Relaxed structures: CsCdAlP2

In CsCdAlP2, every Cd atom was replaced by Mg, Zn or Hg. Each began in the structure of CsCdAlP2, and the atoms and the lattice relaxed within its symmetry.

CsCdAlP2 (C2/m), relaxed in HSE06 (VASP):
{"group": "C2/m", "cell": {"a": 13.705, "b": 4.15, "c": 10.088, "beta": 98.61}, "sites": [["Al", "4i", 0.0522, 0.5, 0.6625], ["Cd", "4i", 0.1871, 0, 0.5689], ["Cs", "4i", 0.1519, 0, 0.1498], ["P", "4i", 0.1056, 0, 0.7836], ["P", "4i", 0.1162, 0.5, 0.4385]]}

CsMgAlP2 (C2/m), relaxed in PBEsol (VASP):
{"group": "C2/m", "cell": {"a": 13.383, "b": 4.101, "c": 9.956, "beta": 98.7}, "sites": [["Al", "4i", 0.052, 0.5, 0.6604], ["Cs", "4i", 0.1507, 0, 0.147], ["Mg", "4i", 0.1858, 0, 0.5672], ["P", "4i", 0.1086, 0, 0.7818], ["P", "4i", 0.1216, 0.5, 0.4387]]}

CsMgAlP2 (C2/m), relaxed in HSE06 (VASP):
{"group": "C2/m", "cell": {"a": 13.425, "b": 4.112, "c": 10.094, "beta": 98.78}, "sites": [["Al", "4i", 0.0513, 0.5, 0.658], ["Cs", "4i", 0.1503, 0, 0.1449], ["Mg", "4i", 0.1856, 0, 0.566], ["P", "4i", 0.1079, 0, 0.7767], ["P", "4i", 0.1217, 0.5, 0.4405]]}

CsZnAlP2 (C2/m), relaxed in PBEsol (VASP):
{"group": "C2/m", "cell": {"a": 12.959, "b": 3.977, "c": 9.871, "beta": 98.03}, "sites": [["Al", "4i", 0.0534, 0.5, 0.659], ["Cs", "4i", 0.153, 0, 0.1518], ["P", "4i", 0.1147, 0, 0.7798], ["P", "4i", 0.1261, 0.5, 0.4384], ["Zn", "4i", 0.1816, 0, 0.5633]]}

CsZnAlP2 (C2/m), relaxed in HSE06 (VASP):
{"group": "C2/m", "cell": {"a": 13.106, "b": 4.009, "c": 10.02, "beta": 98.22}, "sites": [["Al", "4i", 0.0525, 0.5, 0.6571], ["Cs", "4i", 0.1527, 0, 0.1499], ["P", "4i", 0.1129, 0, 0.7749], ["P", "4i", 0.1248, 0.5, 0.44], ["Zn", "4i", 0.1819, 0, 0.5622]]}

CsHgAlP2 (C2/m), unstable to distortion according to a learned potential, relaxed in PBEsol (VASP):
{"group": "C2/m", "cell": {"a": 13.606, "b": 4.118, "c": 10.174, "beta": 102.06}, "sites": [["Al", "4i", 0.0412, 0.5, 0.686], ["Cs", "4i", 0.1661, 0, 0.1605], ["Hg", "4i", 0.1438, 0, 0.5586], ["P", "4i", 0.1058, 0, 0.798], ["P", "4i", 0.1287, 0.5, 0.4203]]}

CsMgAlP2 (C2/m), held on the lattice of CsCdAlP2, relaxed in r2SCAN (VASP):
{"group": "C2/m", "cell": {"a": 13.727, "b": 4.146, "c": 10.107, "beta": 98.67}, "sites": [["Al", "4i", 0.0499, 0.5, 0.6551], ["Cs", "4i", 0.1504, 0, 0.1442], ["Mg", "4i", 0.185, 0, 0.5644], ["P", "4i", 0.1055, 0, 0.7725], ["P", "4i", 0.1221, 0.5, 0.4401]]}

CsMgAlP2 (C2/m), held on the lattice of CsCdAlP2, relaxed in PBEsol (VASP):
{"group": "C2/m", "cell": {"a": 13.574, "b": 4.125, "c": 9.956, "beta": 98.34}, "sites": [["Al", "4i", 0.0507, 0.5, 0.6588], ["Cs", "4i", 0.1512, 0, 0.1475], ["Mg", "4i", 0.1853, 0, 0.5664], ["P", "4i", 0.106, 0, 0.7796], ["P", "4i", 0.1221, 0.5, 0.4384]]}

CsMgAlP2 (C2/m), held on the lattice of CsCdAlP2, relaxed in HSE06 (VASP):
{"group": "C2/m", "cell": {"a": 13.706, "b": 4.15, "c": 10.087, "beta": 98.61}, "sites": [["Al", "4i", 0.05, 0.5, 0.6558], ["Cs", "4i", 0.1504, 0, 0.1458], ["Mg", "4i", 0.1848, 0, 0.5647], ["P", "4i", 0.1054, 0, 0.7737], ["P", "4i", 0.122, 0.5, 0.4401]]}
